Relaxed structures: HfCo

In HfCo, every Hf atom was replaced by Be, Al or Ti. Each began in the structure of HfCo, and the atoms and the lattice relaxed within its symmetry.

HfCo (Pm-3m), spin-polarized, not the ground state, relaxed in PBEsol (Quantum ESPRESSO):
{"group": "Pm-3m", "cell": {"a": 3.108}, "sites": [["Co", "1b", 0.5, 0.5, 0.5], ["Hf", "1a", 0, 0, 0]]}

HfCo (Pm-3m), spin-polarized, not the ground state, relaxed in WC (SIESTA):
{"group": "Pm-3m", "cell": {"a": 3.105}, "sites": [["Co", "1b", 0.5, 0.5, 0.5], ["Hf", "1a", 0, 0, 0]]}

BeCo (Pm-3m), spin-polarized, relaxed in PBEsol (Quantum ESPRESSO):
{"group": "Pm-3m", "cell": {"a": 2.564}, "sites": [["Be", "1a", 0, 0, 0], ["Co", "1b", 0.5, 0.5, 0.5]]}

AlCo (Pm-3m), relaxed in PBE (GPAW):
{"group": "Pm-3m", "cell": {"a": 2.858}, "sites": [["Al", "1a", 0, 0, 0], ["Co", "1b", 0.5, 0.5, 0.5]]}

AlCo (Pm-3m), held on the lattice of HfCo, spin-polarized, relaxed in PBEsol (Quantum ESPRESSO):
{"group": "Pm-3m", "cell": {"a": 3.108}, "sites": [["Al", "1a", 0, 0, 0], ["Co", "1b", 0.5, 0.5, 0.5]]}

AlCo (Pm-3m), held on the lattice of HfCo, spin-polarized, relaxed in r2SCAN (VASP) (doubtful):
{"group": "Pm-3m", "cell": {"a": 3.163}, "sites": [["Al", "1a", 0, 0, 0], ["Co", "1b", 0.5, 0.5, 0.5]]}
